Relaxed structures: Mg4Sn3Ge3O16

One point defect at a time was put into Mg4Sn3Ge3O16: O vacancy (next to 3 Ge and 1 Mg); Mg vacancy (site 2 of 4). The perfect cell has 26 atoms. Its lattice was held, and the atoms relaxed.

Mg4Sn3Ge3O16 (P3m1), relaxed in r2SCAN:
{"group": "P3m1", "cell": {"a": 6.0, "c": 9.359}, "sites": [["Ge", "3d", 0.1709, 0.3418, 0.7475], ["Mg", "1a", 0, 0, 0.0208], ["Mg", "1a", 0, 0, 0.4244], ["Mg", "1c", "2/3", "1/3", 0.5366], ["Mg", "1c", "2/3", "1/3", 0.8977], ["O", "1a", 0, 0, 0.6374], ["O", "1b", "1/3", "2/3", 0.3628], ["O", "1b", "1/3", "2/3", 0.8537], ["O", "1c", "2/3", "1/3", 0.1192], ["O", "3d", 0.0126, 0.5063, 0.653], ["O", "3d", 0.1643, 0.3287, 0.1345], ["O", "3d", 0.2907, 0.1454, 0.858], ["O", "3d", 0.3673, 0.1836, 0.3754], ["Sn", "3d", 0.0038, 0.5019, 0.2432]]}

Mg4Sn3Ge3O16 (P3m1), relaxed in PBEsol:
{"group": "P3m1", "cell": {"a": 6.019, "c": 9.37}, "sites": [["Ge", "3d", 0.325, 0.1625, 0.7475], ["Mg", "1b", "1/3", "2/3", 0.5362], ["Mg", "1b", "1/3", "2/3", 0.8949], ["Mg", "1c", "2/3", "1/3", 0.0209], ["Mg", "1c", "2/3", "1/3", 0.4224], ["O", "1a", 0, 0, 0.3638], ["O", "1a", 0, 0, 0.8544], ["O", "1b", "1/3", "2/3", 0.1181], ["O", "1c", "2/3", "1/3", 0.6367], ["O", "3d", 0.0348, 0.5174, 0.3762], ["O", "3d", 0.1611, 0.3222, 0.6531], ["O", "3d", 0.3387, 0.1693, 0.1346], ["O", "3d", 0.5215, 0.0431, 0.8587], ["Sn", "3d", 0.1648, 0.3296, 0.2431]]}

A neutral O vacancy (next to 3 Ge and 1 Mg) in Mg4Sn3Ge3O16 (P3m1), 26-atom cell, relaxed in r2SCAN:
25
Lattice="6.0001 0 0 -3 5.1962 0 0 0 9.3585" pbc="T T T"
Mg 2.922 1.689 0.154
O -0.043 3.441 1.099
O 1.482 0.858 1.279
O 4.409 0.866 1.273
O 2.952 3.388 1.273
Sn -0.054 1.69 2.269
Sn -1.565 4.307 2.269
Sn 1.47 4.315 2.264
O 2.954 5.172 3.387
O -1.399 2.659 3.535
O 1.292 2.667 3.52
O -0.046 4.984 3.52
Mg 2.94 1.699 3.927
Mg -0.014 3.458 5.039
O 1.612 4.397 6.129
O -0.043 1.665 6.151
O -1.581 4.329 6.151
Ge 1.736 1.005 6.487
Ge 4.693 0.788 7.192
Ge 3.027 3.673 7.192
O 3.078 0.265 7.968
O 1.767 2.536 7.968
O 4.326 2.5 8.016
O 2.941 5.164 8.2
Mg 0.046 3.493 8.319

A neutral O vacancy (next to 3 Ge and 1 Mg) in Mg4Sn3Ge3O16 (P3m1), 26-atom cell, relaxed in PBEsol:
25
Lattice="6.0194 0 0 -3.0097 5.213 0 0 0 9.37" pbc="T T T"
Mg 2.937 1.698 0.157
O -0.04 3.454 1.096
O 1.497 0.866 1.286
O 4.425 0.872 1.278
O 2.966 3.399 1.278
Sn -0.05 1.697 2.275
Sn -1.566 4.324 2.275
Sn 1.477 4.33 2.27
O 2.966 5.19 3.403
O -1.395 2.672 3.546
O 1.298 2.679 3.537
O -0.043 5.001 3.537
Mg 2.957 1.71 3.91
Mg -0.018 3.467 5.039
O -0.063 1.68 6.145
O -1.588 4.321 6.145
O 1.603 4.403 6.138
Ge 1.716 0.993 6.522
Ge 4.698 0.791 7.19
Ge 3.032 3.676 7.19
O 3.087 0.261 7.992
O 1.768 2.546 7.992
O 4.333 2.504 8.04
O 2.989 5.203 8.179
Mg 0.039 3.5 8.304

A neutral Mg vacancy (site 2 of 4) in Mg4Sn3Ge3O16 (P3m1), 26-atom cell, spin-polarized, relaxed in r2SCAN:
{"group": "P3m1", "cell": {"a": 6.0, "c": 9.359}, "sites": [["Ge", "3d", 0.3286, 0.1643, 0.7499], ["Mg", "1b", "1/3", "2/3", 0.5414], ["Mg", "1b", "1/3", "2/3", 0.9118], ["Mg", "1c", "2/3", "1/3", 0.4283], ["O", "1a", 0, 0, 0.3694], ["O", "1a", 0, 0, 0.8531], ["O", "1b", "1/3", "2/3", 0.1263], ["O", "1c", "2/3", "1/3", 0.6366], ["O", "3d", 0.0316, 0.5158, 0.3771], ["O", "3d", 0.1565, 0.3131, 0.6484], ["O", "3d", 0.3255, 0.1627, 0.1314], ["O", "3d", 0.5143, 0.0285, 0.8453], ["Sn", "3d", 0.1647, 0.3293, 0.2477]]}

A neutral Mg vacancy (site 2 of 4) in Mg4Sn3Ge3O16 (P3m1), 26-atom cell, spin-polarized, relaxed in PBEsol:
{"group": "P3m1", "cell": {"a": 6.019, "c": 9.37}, "sites": [["Ge", "3d", 0.3288, 0.1644, 0.7491], ["Mg", "1b", "1/3", "2/3", 0.5393], ["Mg", "1b", "1/3", "2/3", 0.9115], ["Mg", "1c", "2/3", "1/3", 0.4249], ["O", "1a", 0, 0, 0.3718], ["O", "1a", 0, 0, 0.8533], ["O", "1b", "1/3", "2/3", 0.1257], ["O", "1c", "2/3", "1/3", 0.6355], ["O", "3d", 0.0332, 0.5166, 0.3786], ["O", "3d", 0.1571, 0.3142, 0.6481], ["O", "3d", 0.3286, 0.1643, 0.1326], ["O", "3d", 0.5144, 0.0287, 0.8453], ["Sn", "3d", 0.1643, 0.3286, 0.2477]]}
